Relaxed structures: Fe2CoNiB2

Biaxial strain was applied to Fe2CoNiB2 in the (001) plane. Positive strain is tensile. Indices refer to the conventional cell of the ordered crystal (Fmm2). The atoms and the rest of the lattice relaxed, so that the only stress is the imposed one.

Fe2CoNiB2 (Fmm2), +0.75% biaxial strain in the (001) plane, spin-polarized, relaxed in LDA (Quantum ESPRESSO):
{"group": "Fmm2", "cell": {"a": 4.13, "b": 6.895, "c": 6.998}, "sites": [["B", "8b", 0.25, 0.25, 0.2492], ["Co", "4a", 0, 0, 0.6683], ["Fe", "8c", 0, 0.1656, 0.9989], ["Ni", "4a", 0, 0, 0.3355]]}

Fe2CoNiB2 (Fmm2), +1.5% biaxial strain in the (001) plane, spin-polarized, relaxed in LDA (Quantum ESPRESSO):
{"group": "Fmm2", "cell": {"a": 4.16, "b": 6.946, "c": 6.952}, "sites": [["B", "8b", 0.25, 0.25, 0.2508], ["Co", "4a", 0, 0, 0.3305], ["Fe", "8c", 0, 0.1657, 0.0011], ["Ni", "4a", 0, 0, 0.6657]]}

Fe2CoNiB2 (Fmm2), +2.25% biaxial strain in the (001) plane, spin-polarized, relaxed in LDA (Quantum ESPRESSO):
{"group": "Fmm2", "cell": {"a": 4.191, "b": 6.997, "c": 6.907}, "sites": [["B", "8b", 0.25, 0.25, 0.2492], ["Co", "4a", 0, 0, 0.6707], ["Fe", "8c", 0, 0.1658, 0.9989], ["Ni", "4a", 0, 0, 0.3332]]}

Fe2CoNiB2 (Fmm2), +2.25% biaxial strain in the (001) plane, other dimensions held, spin-polarized, relaxed in LDA (Quantum ESPRESSO):
{"group": "Fmm2", "cell": {"a": 4.191, "b": 6.997, "c": 7.045}, "sites": [["B", "8b", 0.25, 0.25, 0.2508], ["Co", "4a", 0, 0, 0.3304], ["Fe", "8c", 0, 0.1664, 0.0011], ["Ni", "4a", 0, 0, 0.6659]]}
